Relaxed structures: AlSb

In AlSb, a fraction x of the Al atoms was replaced by In. Every composition used one cell of 8 atoms with 4 of these sites, and the atoms and the lattice relaxed.

AlInSb2 (P-4m2), relaxed in PBE (SIESTA):
{"group": "P-4m2", "cell": {"a": 4.553, "c": 6.458}, "sites": [["Al", "1c", 0.5, 0.5, 0.5], ["In", "1a", 0, 0, 0], ["Sb", "2g", 0, 0.5, 0.7324]]}

InSb (F-43m), relaxed in PBE (SIESTA):
{"group": "F-43m", "cell": {"a": 6.662}, "sites": [["In", "4a", 0, 0, 0], ["Sb", "4c", 0.25, 0.25, 0.25]]}
